Relaxed structures: In5Te2Se2S

In In5Te2Se2S, one S atom in 4 was replaced by P, Cl or I. All runs used one cell of 40 atoms, in which the atoms and the lattice relaxed.

In5Te2Se2S (R3m), relaxed in r2SCAN:
{"group": "R3m", "cell": {"a": 4.191, "c": 53.038}, "sites": [["In", "3a", 0, 0, 0.0006], ["In", "3a", 0, 0, 0.1987], ["In", "3a", 0, 0, 0.4054], ["In", "3a", 0, 0, 0.5958], ["In", "3a", 0, 0, 0.7993], ["S", "3a", 0, 0, 0.0979], ["Se", "3a", 0, 0, 0.5045], ["Se", "3a", 0, 0, 0.8974], ["Te", "3a", 0, 0, 0.2984], ["Te", "3a", 0, 0, 0.7022]]}

In5Te2Se2S (R3m), relaxed in HSE06:
{"group": "R3m", "cell": {"a": 4.167, "c": 53.995}, "sites": [["In", "3a", 0, 0, 0.0001], ["In", "3a", 0, 0, 0.2002], ["In", "3a", 0, 0, 0.4036], ["In", "3a", 0, 0, 0.5964], ["In", "3a", 0, 0, 0.7992], ["S", "3a", 0, 0, 0.095], ["Se", "3a", 0, 0, 0.5068], ["Se", "3a", 0, 0, 0.8974], ["Te", "3a", 0, 0, 0.2991], ["Te", "3a", 0, 0, 0.7022]]}

P substituting for S in In5Te2Se2S (R3m), 1 in 4, relaxed in r2SCAN:
{"group": "R3m", "cell": {"a": 8.411, "c": 51.931}, "sites": [["In", "3a", 0, 0, 0.2012], ["In", "3a", 0, 0, 0.4054], ["In", "3a", 0, 0, 0.593], ["In", "3a", 0, 0, 0.8028], ["In", "3a", 0, 0, 0.9992], ["In", "9b", 0.0007, 0.5004, 0.8029], ["In", "9b", 0.0012, 0.5006, 0.4048], ["In", "9b", 0.0038, 0.5019, 0.9987], ["In", "9b", 0.0117, 0.5059, 0.5927], ["In", "9b", 0.1691, 0.3381, 0.5345], ["P", "3a", 0, 0, 0.8955], ["S", "9b", 0.1806, 0.3611, 0.2305], ["Se", "3a", 0, 0, 0.1027], ["Se", "3a", 0, 0, 0.5035], ["Se", "9b", 0.0123, 0.5061, 0.5008], ["Se", "9b", 0.172, 0.3441, 0.437], ["Te", "3a", 0, 0, 0.2944], ["Te", "3a", 0, 0, 0.7014], ["Te", "9b", 0.0005, 0.5003, 0.7017], ["Te", "9b", 0.004, 0.502, 0.2965]]}

P substituting for S in In5Te2Se2S (R3m), 1 in 4, relaxed in PBEsol:
{"group": "R3m", "cell": {"a": 8.297, "c": 51.603}, "sites": [["In", "3a", 0, 0, 0.2011], ["In", "3a", 0, 0, 0.4052], ["In", "3a", 0, 0, 0.5931], ["In", "3a", 0, 0, 0.8027], ["In", "3a", 0, 0, 0.9991], ["In", "9b", 0.0009, 0.5004, 0.4049], ["In", "9b", 0.0032, 0.5016, 0.9986], ["In", "9b", 0.0091, 0.5045, 0.5923], ["In", "9b", 0.1667, 0.3334, 0.1363], ["In", "9b", 0.1695, 0.339, 0.5345], ["P", "3a", 0, 0, 0.8963], ["S", "9b", 0.1746, 0.3492, 0.2308], ["Se", "3a", 0, 0, 0.1034], ["Se", "3a", 0, 0, 0.503], ["Se", "9b", 0.0055, 0.5027, 0.5007], ["Se", "9b", 0.1682, 0.3364, 0.437], ["Te", "3a", 0, 0, 0.2945], ["Te", "3a", 0, 0, 0.7012], ["Te", "9b", 0.0011, 0.5005, 0.2967], ["Te", "9b", 0.1669, 0.3338, 0.035]]}

P substituting for S in In5Te2Se2S (R3m), 1 in 4, relaxed in HSE06:
{"group": "R3m", "cell": {"a": 8.418, "c": 52.05}, "sites": [["In", "3a", 0, 0, 0.2009], ["In", "3a", 0, 0, 0.4054], ["In", "3a", 0, 0, 0.593], ["In", "3a", 0, 0, 0.8028], ["In", "3a", 0, 0, 0.9991], ["In", "9b", 0.0019, 0.501, 0.4041], ["In", "9b", 0.0048, 0.5024, 0.9986], ["In", "9b", 0.0127, 0.5064, 0.5933], ["In", "9b", 0.1671, 0.3343, 0.1364], ["In", "9b", 0.1693, 0.3386, 0.535], ["P", "3a", 0, 0, 0.896], ["S", "9b", 0.1818, 0.3637, 0.2316], ["Se", "3a", 0, 0, 0.0986], ["Se", "3a", 0, 0, 0.5072], ["Se", "9b", 0.0223, 0.5112, 0.5022], ["Se", "9b", 0.1784, 0.3569, 0.4343], ["Te", "3a", 0, 0, 0.2946], ["Te", "3a", 0, 0, 0.7011], ["Te", "9b", 0.0032, 0.5016, 0.7015], ["Te", "9b", 0.0059, 0.5029, 0.2968]]}

Cl substituting for S in In5Te2Se2S (R3m), 1 in 4, relaxed in r2SCAN:
{"group": "R3m", "cell": {"a": 8.452, "c": 53.421}, "sites": [["Cl", "3a", 0, 0, 0.8972], ["In", "3a", 0, 0, 0.2005], ["In", "3a", 0, 0, 0.4043], ["In", "3a", 0, 0, 0.5941], ["In", "3a", 0, 0, 0.8007], ["In", "3a", 0, 0, 0.9993], ["In", "9b", 0.0032, 0.5016, 0.8005], ["In", "9b", 0.0185, 0.5093, 0.2], ["In", "9b", 0.1668, 0.3337, 0.7376], ["In", "9b", 0.1684, 0.3368, 0.334], ["In", "9b", 0.1731, 0.3462, 0.9289], ["S", "9b", 0.1778, 0.3557, 0.234], ["Se", "3a", 0, 0, 0.1006], ["Se", "3a", 0, 0, 0.4928], ["Se", "9b", 0.1667, 0.3333, 0.4344], ["Se", "9b", 0.1684, 0.3368, 0.8267], ["Te", "3a", 0, 0, 0.3033], ["Te", "3a", 0, 0, 0.704], ["Te", "9b", 0.0005, 0.5002, 0.7035], ["Te", "9b", 0.0069, 0.5035, 0.3015]]}

Cl substituting for S in In5Te2Se2S (R3m), 1 in 4, relaxed in PBEsol:
{"group": "R3m", "cell": {"a": 8.377, "c": 51.849}, "sites": [["Cl", "3a", 0, 0, 0.8968], ["In", "3a", 0, 0, 0.2009], ["In", "3a", 0, 0, 0.405], ["In", "3a", 0, 0, 0.5933], ["In", "3a", 0, 0, 0.8022], ["In", "3a", 0, 0, 0.9992], ["In", "9b", 0.0003, 0.5002, 0.4048], ["In", "9b", 0.0056, 0.5028, 0.802], ["In", "9b", 0.0173, 0.5086, 0.1992], ["In", "9b", 0.169, 0.3379, 0.333], ["In", "9b", 0.1744, 0.3488, 0.9276], ["S", "9b", 0.1734, 0.3468, 0.2317], ["Se", "3a", 0, 0, 0.1022], ["Se", "3a", 0, 0, 0.4965], ["Se", "9b", 0.002, 0.501, 0.4979], ["Se", "9b", 0.1685, 0.337, 0.4363], ["Te", "3a", 0, 0, 0.3005], ["Te", "3a", 0, 0, 0.7031], ["Te", "9b", 0.0003, 0.5002, 0.7025], ["Te", "9b", 0.0023, 0.5012, 0.2984]]}

Cl substituting for S in In5Te2Se2S (R3m), 1 in 4, relaxed in HSE06:
{"group": "R3m", "cell": {"a": 8.423, "c": 54.333}, "sites": [["Cl", "3a", 0, 0, 0.1036], ["In", "3a", 0, 0, 0.0006], ["In", "3a", 0, 0, 0.2006], ["In", "3a", 0, 0, 0.4061], ["In", "3a", 0, 0, 0.5963], ["In", "3a", 0, 0, 0.8004], ["In", "9b", 0.0009, 0.5004, 0.596], ["In", "9b", 0.0033, 0.5016, 0.9982], ["In", "9b", 0.0103, 0.5052, 0.4034], ["In", "9b", 0.1676, 0.3352, 0.5341], ["In", "9b", 0.1769, 0.3538, 0.1327], ["S", "9b", 0.0263, 0.5132, 0.0982], ["Se", "3a", 0, 0, 0.51], ["Se", "3a", 0, 0, 0.9004], ["Se", "9b", 0.0059, 0.5029, 0.5092], ["Se", "9b", 0.1679, 0.3358, 0.2335], ["Te", "3a", 0, 0, 0.2953], ["Te", "3a", 0, 0, 0.6942], ["Te", "9b", 0.167, 0.3341, 0.6293], ["Te", "9b", 0.172, 0.3439, 0.0295]]}

I substituting for S in In5Te2Se2S (R3m), 1 in 4, relaxed in r2SCAN:
{"group": "R3m", "cell": {"a": 8.434, "c": 54.193}, "sites": [["I", "3a", 0, 0, 0.102], ["In", "3a", 0, 0, 0.1998], ["In", "3a", 0, 0, 0.4038], ["In", "3a", 0, 0, 0.5958], ["In", "3a", 0, 0, 0.7962], ["In", "3a", 0, 0, 0.9997], ["In", "9b", 0.0074, 0.5037, 0.9992], ["In", "9b", 0.027, 0.5135, 0.4015], ["In", "9b", 0.1672, 0.3343, 0.9295], ["In", "9b", 0.171, 0.342, 0.5344], ["In", "9b", 0.1867, 0.3734, 0.1355], ["S", "9b", 0.1701, 0.3402, 0.4293], ["Se", "3a", 0, 0, 0.5114], ["Se", "3a", 0, 0, 0.9003], ["Se", "9b", 0.008, 0.504, 0.9], ["Se", "9b", 0.1686, 0.3372, 0.8405], ["Te", "3a", 0, 0, 0.2969], ["Te", "3a", 0, 0, 0.6965], ["Te", "9b", 0.0008, 0.5004, 0.6989], ["Te", "9b", 0.1669, 0.3338, 0.6303]]}

I substituting for S in In5Te2Se2S (R3m), 1 in 4, relaxed in PBEsol:
{"group": "R3m", "cell": {"a": 8.384, "c": 52.491}, "sites": [["I", "3a", 0, 0, 0.8978], ["In", "3a", 0, 0, 0.2007], ["In", "3a", 0, 0, 0.4048], ["In", "3a", 0, 0, 0.5936], ["In", "3a", 0, 0, 0.8019], ["In", "3a", 0, 0, 0.9993], ["In", "9b", 0.0004, 0.5002, 0.4047], ["In", "9b", 0.0085, 0.5042, 0.8007], ["In", "9b", 0.0325, 0.5162, 0.1978], ["In", "9b", 0.1709, 0.3419, 0.3339], ["In", "9b", 0.1821, 0.3643, 0.9297], ["S", "9b", 0.1704, 0.3408, 0.2333], ["Se", "3a", 0, 0, 0.1012], ["Se", "3a", 0, 0, 0.4929], ["Se", "9b", 0.1668, 0.3335, 0.8298], ["Se", "9b", 0.1685, 0.337, 0.4349], ["Te", "3a", 0, 0, 0.3033], ["Te", "3a", 0, 0, 0.7032], ["Te", "9b", 0.0011, 0.5005, 0.703], ["Te", "9b", 0.002, 0.501, 0.2993]]}

I substituting for S in In5Te2Se2S (R3m), 1 in 4, relaxed in HSE06:
{"group": "R3m", "cell": {"a": 8.453, "c": 54.807}, "sites": [["I", "3a", 0, 0, 0.1024], ["In", "3a", 0, 0, 0.0007], ["In", "3a", 0, 0, 0.2017], ["In", "3a", 0, 0, 0.4056], ["In", "3a", 0, 0, 0.5965], ["In", "3a", 0, 0, 0.8053], ["In", "9b", 0.0015, 0.5007, 0.5962], ["In", "9b", 0.0078, 0.5039, 0.9975], ["In", "9b", 0.0306, 0.5153, 0.4016], ["In", "9b", 0.1684, 0.3368, 0.5351], ["In", "9b", 0.1888, 0.3776, 0.1327], ["S", "9b", 0.0299, 0.515, 0.0968], ["Se", "3a", 0, 0, 0.5123], ["Se", "3a", 0, 0, 0.9006], ["Se", "9b", 0.0095, 0.5047, 0.5098], ["Se", "9b", 0.1695, 0.339, 0.2346], ["Te", "3a", 0, 0, 0.2954], ["Te", "3a", 0, 0, 0.6914], ["Te", "9b", 0.1677, 0.3353, 0.6291], ["Te", "9b", 0.1722, 0.3443, 0.0294]]}
